Relaxed structures: SiGe

Films of SiGe with (110) faces were cut to different thicknesses. Hydrogen caps every broken bond. The in-plane lattice was held at the bulk's, and all atoms relaxed.

The (110) surface of SiGe (F-43m), 15.7 Å film, hydrogen-capped, relaxed in PBEsol (GPAW):
20
Lattice="5.5566 0 0 0 3.9291 0 0 0 29.2535" pbc="T T F"
H 0.493 0 6.513
H 3.635 1.965 6.55
Ge 1.403 0 7.787
Si 2.763 1.965 7.782
Si 5.553 0 9.725
Ge 4.167 1.965 9.724
Ge 1.388 0 11.684
Si 2.776 1.965 11.683
Si 5.554 0 13.646
Ge 4.166 1.965 13.645
Ge 1.388 0 15.609
Si 2.776 1.965 15.608
Si 5.554 0 17.571
Ge 4.166 1.965 17.569
Ge 1.389 0 19.529
Si 2.774 1.965 19.529
Si 5.541 0 21.472
Ge 4.181 1.965 21.467
H 0.856 0 22.704
H 3.272 1.965 22.741

The (110) surface of SiGe (F-43m), 21.5 Å film, hydrogen-capped, relaxed in PBEsol (GPAW):
26
Lattice="5.5566 0 0 0 3.9291 0 0 0 35.1275" pbc="T T F"
H 0.494 0 6.503
H 3.635 1.965 6.541
Ge 1.403 0 7.778
Si 2.763 1.965 7.773
Si 5.553 0 9.716
Ge 4.167 1.965 9.715
Ge 1.389 0 11.675
Si 2.776 1.965 11.674
Si 5.555 0 13.637
Ge 4.167 1.965 13.637
Ge 1.389 0 15.6
Si 2.776 1.965 15.6
Si 5.555 0 17.564
Ge 4.167 1.965 17.564
Ge 1.389 0 19.527
Si 2.776 1.965 19.528
Si 5.555 0 21.491
Ge 4.167 1.965 21.491
Ge 1.389 0 23.453
Si 2.776 1.965 23.453
Si 5.553 0 25.412
Ge 4.167 1.965 25.412
Ge 1.403 0 27.35
Si 2.763 1.965 27.355
H 0.494 0 28.624
H 3.635 1.965 28.587
